Crystal record: Au4Ag5In3 (P3m1)

Au4Ag5In3 was modelled from Ni4Cu5Sn3 (P3m1; itself made from Cu3Sn by substitution) by replacing Ni by Au, then replacing Cu by Ag, then replacing Sn by In.

Structure relaxed by PBEsol in the program VASP. Relaxed separately: the machine-learned potential PET-OMat-S.

Computing times, on virtual CPUs of a shared server
Method | k-points | One run
PBEsol (VASP) | 8×8×3 | 2.2 min on 2 CPUs
r2SCAN (VASP) | 8×8×3 | 2.5 min on 6 CPUs
PET-OMat-S | n/a | under 1 s on 1 CPU
One run is the wall time to compute the 12-atom cell from scratch, at fixed geometry with those k-points, plus any analysis of its bands, orbitals and charges, which differs between methods.

A machine-learned potential finds that this structure, once disturbed, distorts and gains at least 16 meV per atom. The density of states is a broadened average over interpolated bands, and can be 20% or more from the value at the Fermi level itself. The orbitals' densities at the program's own Fermi level add up to more than the PBEsol density of states. Two such values in three are over 10% too low, and some by half.

The crystal is trigonal (P3m1). Its primitive cell in POSCAR format:
Au4Ag5In3
1.0
-2.3277 4.0317 0
-2.3277 -4.0317 0
0 0 11.4352
Au Ag In
4 5 3
Direct
0.6667 0.3333 0.9149
0.6667 0.3333 0.4117
0.3333 0.6667 0.5929
0 0 0.2435
0.3333 0.6667 0.8398
0 0 0.7483
0 0 0.4981
0.6667 0.3333 0.1635
0.3333 0.6667 0.0885
0 0 0.9971
0.6667 0.3333 0.6627
0.3333 0.6667 0.339

Formation energy (eV/atom): PBEsol gives −0.113, PET-OMat-S gives −0.114
Volume per atom (Å³): PBEsol gives 17.89, PET-OMat-S gives 18.99
Density of states within 0.4 eV of E_F (states/eV per atom): PBEsol gives 0.25

It has no band gap in PBEsol.

At 0 K, PET-OMat-S finds almost no stiffness against one strain.